Relaxed structures: MgCd2Hg2Te5

Films of MgCd2Hg2Te5 with (11-20) faces were cut to different thicknesses. Each has the bulk's composition, and bare surfaces. Indices refer to the conventional cell of the ordered crystal (R3m). The in-plane lattice was held at the bulk's, and all atoms relaxed.

The (11-20) surface of MgCd2Hg2Te5 (R3m), 4.6 Å film, relaxed in HSE06:
20
Lattice="19.0348 0.0036 0 -1.1289 7.9437 0 0 0 15.2974" pbc="T T F"
Te 12.467 0.226 6.235
Te 15.833 3.419 6.241
Te 0.163 6.545 6.238
Te 4.682 1.775 6.259
Te 7.957 5.041 6.293
Cd 14.95 0.983 7.279
Mg 7.086 2.637 7.308
Hg 18.327 4.104 7.281
Hg 10.463 5.74 7.3
Cd 2.643 7.281 7.287
Hg 18.892 0.132 8.016
Hg 11.027 1.769 7.997
Cd 3.208 3.309 8.011
Cd 14.385 4.955 8.019
Mg 6.521 6.609 7.99
Te 8.521 1.069 9.005
Te 4.117 5.747 9.038
Te 0.728 2.573 9.059
Te 11.903 4.198 9.062
Te 15.268 7.39 9.057

The (11-20) surface of MgCd2Hg2Te5 (R3m), 4.6 Å film, relaxed in PBEsol:
20
Lattice="18.8548 0 0 -1.1197 7.8791 0 0 0 15.2974" pbc="T T F"
Te 12.351 0.236 6.233
Te 15.68 3.38 6.242
Te 0.169 6.488 6.233
Te 4.637 1.729 6.254
Te 7.884 5.01 6.257
Cd 14.805 0.973 7.297
Mg 7.008 2.64 7.344
Hg 18.156 4.068 7.29
Hg 10.361 5.703 7.302
Cd 2.618 7.199 7.308
Hg 18.716 0.128 8.007
Hg 10.921 1.763 7.995
Cd 3.178 3.259 7.989
Cd 14.245 4.913 8
Mg 6.448 6.58 7.953
Te 8.444 1.07 9.041
Te 4.077 5.668 9.044
Te 0.728 2.549 9.064
Te 11.791 4.176 9.064
Te 15.121 7.32 9.055

The (11-20) surface of MgCd2Hg2Te5 (R3m), 4.6 Å film, relaxed in r2SCAN:
20
Lattice="19.0323 0.002 0 -1.1294 7.9475 0 0 0 15.2974" pbc="T T F"
Te 12.479 0.215 6.216
Te 15.83 3.415 6.234
Te 0.163 6.544 6.217
Te 4.671 1.784 6.259
Te 7.961 5.038 6.298
Cd 14.947 0.984 7.289
Mg 7.079 2.639 7.315
Hg 18.325 4.105 7.297
Hg 10.474 5.74 7.317
Cd 2.627 7.297 7.293
Hg 18.89 0.132 8
Hg 11.039 1.766 7.98
Cd 3.191 3.324 8.004
Cd 14.382 4.958 8.009
Mg 6.514 6.613 7.982
Te 8.525 1.064 8.999
Te 4.106 5.758 9.039
Te 0.728 2.57 9.08
Te 11.915 4.189 9.081
Te 15.265 7.388 9.063

The (11-20) surface of MgCd2Hg2Te5 (R3m), 6.9 Å film, relaxed in HSE06:
30
Lattice="19.0348 0.0036 0 -1.1289 7.9437 0 0 0 17.5947" pbc="T T F"
Te 12.311 0.39 6.291
Te 4.524 1.997 6.305
Te 15.666 3.568 6.305
Te 0 6.741 6.283
Te 7.771 5.14 6.365
Cd 2.63 7.356 6.938
Cd 14.954 0.967 6.964
Mg 7.126 2.544 6.96
Hg 18.283 4.16 6.975
Hg 10.39 5.766 6.984
Te 8.523 1.043 8.797
Hg 11.454 1.353 8.797
Te 0.722 2.627 8.797
Cd 3.579 2.988 8.797
Te 11.872 4.219 8.797
Cd 14.719 4.578 8.797
Te 4.061 5.828 8.797
Mg 6.86 6.205 8.797
Te 15.282 7.396 8.797
Hg -0.835 7.702 8.797
Cd 14.954 0.967 10.631
Mg 7.126 2.544 10.635
Hg 18.283 4.16 10.62
Hg 10.39 5.766 10.611
Cd 2.63 7.356 10.657
Te 7.771 5.14 11.229
Te 12.311 0.39 11.304
Te 4.524 1.997 11.29
Te 15.666 3.568 11.29
Te 0 6.741 11.312

The (11-20) surface of MgCd2Hg2Te5 (R3m), 6.9 Å film, relaxed in PBEsol:
30
Lattice="18.8548 0 0 -1.1197 7.8791 0 0 0 17.5947" pbc="T T F"
Te 12.197 0.385 6.297
Te 4.45 1.983 6.309
Te 15.507 3.537 6.319
Te -0.012 6.693 6.289
Te 7.694 5.111 6.351
Cd 14.801 0.967 7.023
Mg 7.047 2.527 6.985
Hg 18.105 4.13 7.021
Hg 10.292 5.717 7.029
Cd 2.583 7.305 6.996
Te 8.47 1.028 8.797
Hg 11.369 1.326 8.797
Te 0.735 2.594 8.797
Cd 3.564 2.949 8.797
Te 11.784 4.166 8.797
Cd 14.603 4.523 8.797
Te 4.025 5.765 8.797
Mg 6.82 6.139 8.797
Te 15.151 7.316 8.797
Hg -0.819 7.637 8.797
Cd 14.801 0.967 10.571
Mg 7.047 2.527 10.609
Hg 18.105 4.13 10.573
Hg 10.292 5.717 10.565
Cd 2.583 7.305 10.599
Te 7.694 5.111 11.244
Te 12.197 0.385 11.297
Te 4.45 1.983 11.286
Te 15.507 3.537 11.276
Te -0.012 6.693 11.305

The (11-20) surface of MgCd2Hg2Te5 (R3m), 6.9 Å film, relaxed in r2SCAN:
30
Lattice="19.0323 0.002 0 -1.1294 7.9475 0 0 0 17.5947" pbc="T T F"
Te 12.313 0.385 6.271
Te 4.521 2 6.298
Te 15.653 3.572 6.301
Te -0.004 6.747 6.262
Te 7.758 5.147 6.366
Cd 14.944 0.977 6.992
Mg 7.125 2.546 6.963
Hg 18.271 4.165 6.999
Hg 10.379 5.768 7.01
Cd 2.615 7.374 6.96
Te 8.532 1.05 8.797
Hg 11.499 1.315 8.797
Te 0.732 2.616 8.797
Cd 3.586 2.98 8.797
Te 11.882 4.205 8.797
Cd 14.724 4.581 8.797
Te 4.051 5.826 8.797
Mg 6.85 6.223 8.797
Te 15.291 7.398 8.797
Hg -0.796 7.673 8.797
Cd 14.944 0.977 10.603
Mg 7.125 2.546 10.631
Hg 18.271 4.165 10.595
Hg 10.379 5.768 10.585
Cd 2.615 7.374 10.635
Te 7.758 5.147 11.228
Te 12.313 0.385 11.324
Te 4.521 2 11.297
Te 15.653 3.572 11.294
Te -0.004 6.747 11.333

The (11-20) surface of MgCd2Hg2Te5 (R3m), 9.2 Å film, relaxed in HSE06:
40
Lattice="19.0348 0.0036 0 -1.1289 7.9437 0 0 0 19.8921" pbc="T T F"
Te 12.32 0.346 6.219
Te 4.524 1.962 6.235
Te 15.704 3.549 6.231
Te 0.047 6.681 6.202
Te 7.805 5.137 6.317
Cd 14.887 1.026 7.076
Mg 7.039 2.622 7.112
Hg 18.268 4.173 7.101
Hg 10.381 5.779 7.115
Cd 2.604 7.378 7.076
Hg 11.273 1.533 8.508
Hg -1.033 7.899 8.454
Cd 3.46 3.07 8.579
Cd 14.657 4.664 8.582
Mg 6.826 6.263 8.645
Te 8.456 1.086 8.897
Te 0.66 2.687 8.95
Te 11.845 4.281 8.932
Te 4.046 5.857 8.906
Te 15.209 7.45 8.894
Te 0.096 6.659 10.942
Te 12.41 0.309 10.96
Te 4.61 1.885 10.986
Te 15.773 3.478 10.998
Te 7.891 5.058 10.995
Mg 7.391 2.291 11.247
Cd 15.222 0.692 11.311
Cd 2.895 7.042 11.313
Hg -0.468 3.928 11.439
Hg 10.709 5.505 11.384
Hg 18.833 0.201 12.791
Hg 10.946 1.807 12.777
Cd 3.168 3.406 12.817
Cd 14.323 4.998 12.816
Mg 6.475 6.594 12.781
Te 8.369 1.165 13.575
Te 0.612 2.71 13.69
Te 11.755 4.318 13.673
Te 3.959 5.934 13.657
Te 15.139 7.52 13.661

The (11-20) surface of MgCd2Hg2Te5 (R3m), 9.2 Å film, relaxed in PBEsol:
40
Lattice="18.8548 0 0 -1.1197 7.8791 0 0 0 19.8921" pbc="T T F"
Te 12.206 0.347 6.24
Te 0.04 6.634 6.222
Te 4.452 1.944 6.257
Te 15.543 3.513 6.256
Te 7.731 5.094 6.292
Cd 14.733 1.025 7.146
Hg 18.083 4.149 7.147
Cd 2.555 7.329 7.146
Mg 6.947 2.618 7.188
Hg 10.274 5.737 7.154
Hg 11.193 1.505 8.544
Hg -1.008 7.82 8.491
Cd 3.429 3.04 8.594
Cd 14.532 4.617 8.597
Mg 6.776 6.207 8.624
Te 8.396 1.07 8.933
Te 11.748 4.242 8.944
Te 4.005 5.799 8.929
Te 15.069 7.376 8.919
Te 0.659 2.663 8.971
Te 12.308 0.302 10.948
Te 0.099 6.602 10.921
Te 4.565 1.86 10.963
Te 15.629 3.437 10.974
Te 7.836 5.01 10.959
Cd 15.092 0.678 11.295
Mg 7.336 2.268 11.268
Hg 10.634 5.445 11.348
Cd 2.869 6.98 11.298
Hg -0.448 3.88 11.401
Hg 18.643 0.209 12.745
Hg 10.834 1.797 12.738
Cd 3.115 3.39 12.746
Cd 14.173 4.965 12.746
Mg 6.387 6.557 12.704
Te 8.291 1.154 13.6
Te 3.892 5.884 13.635
Te 14.983 7.453 13.636
Te 0.6 2.694 13.67
Te 11.646 4.286 13.652

The (11-20) surface of MgCd2Hg2Te5 (R3m), 9.2 Å film, relaxed in r2SCAN:
40
Lattice="19.0323 0.002 0 -1.1294 7.9475 0 0 0 19.8921" pbc="T T F"
Te 12.328 0.325 6.189
Te 4.508 1.961 6.229
Te 15.701 3.543 6.231
Te 0.059 6.661 6.169
Te 7.806 5.141 6.323
Cd 14.868 1.034 7.107
Mg 7.023 2.629 7.114
Hg 18.26 4.172 7.147
Cd 2.587 7.391 7.106
Hg 10.383 5.776 7.161
Hg -1.036 7.936 8.377
Hg 11.274 1.549 8.454
Cd 3.454 3.065 8.577
Cd 14.667 4.66 8.581
Mg 6.829 6.271 8.651
Te 8.454 1.091 8.889
Te 4.046 5.854 8.912
Te 15.213 7.447 8.896
Te 0.663 2.687 8.994
Te 11.859 4.276 8.971
Te 12.424 0.302 10.921
Te 0.099 6.661 10.898
Te 4.611 1.88 10.98
Te 15.777 3.473 10.996
Te 7.89 5.064 11.003
Mg 7.394 2.297 11.242
Cd 15.231 0.686 11.311
Cd 2.889 7.039 11.315
Hg 10.71 5.523 11.438
Hg -0.471 3.962 11.515
Hg 18.825 0.198 12.745
Hg 10.948 1.802 12.732
Cd 3.152 3.418 12.786
Cd 14.303 5.008 12.785
Mg 6.458 6.602 12.778
Te 8.371 1.167 13.569
Te 0.624 2.687 13.723
Te 11.763 4.299 13.703
Te 3.944 5.935 13.663
Te 15.136 7.517 13.662
